Relaxed structures: InP

Biaxial strain was applied to InP in the (11-20) plane. Positive strain is tensile. The atoms and the rest of the lattice relaxed, so that the only stress is the imposed one.

InP (P63mc), -1% biaxial strain in the (11-20) plane, relaxed in PBEsol (Quantum ESPRESSO):
{"group": "Cmc2_1", "cell": {"a": 4.178, "b": 7.108, "c": 6.735}, "sites": [["In", "4a", 0, 0.3339, 0.0006], ["P", "4a", 0, 0.3304, 0.6244]]}

InP (P63mc), -2% biaxial strain in the (11-20) plane, relaxed in PBEsol (Quantum ESPRESSO):
{"group": "Cmc2_1", "cell": {"a": 4.215, "b": 7.036, "c": 6.667}, "sites": [["In", "4a", 0, 0.335, 0.0014], ["P", "4a", 0, 0.3267, 0.6236]]}

InP (P63mc), -3% biaxial strain in the (11-20) plane, relaxed in PBEsol (Quantum ESPRESSO):
{"group": "Cmc2_1", "cell": {"a": 4.255, "b": 6.965, "c": 6.599}, "sites": [["In", "4a", 0, 0.3368, 0.0024], ["P", "4a", 0, 0.322, 0.6226]]}

InP (P63mc), -3% biaxial strain in the (11-20) plane, other dimensions held, relaxed in PBEsol (Quantum ESPRESSO):
{"group": "Cmc2_1", "cell": {"a": 4.145, "b": 6.965, "c": 6.599}, "sites": [["In", "4a", 0, 0.3355, 0.0012], ["P", "4a", 0, 0.3268, 0.6238]]}
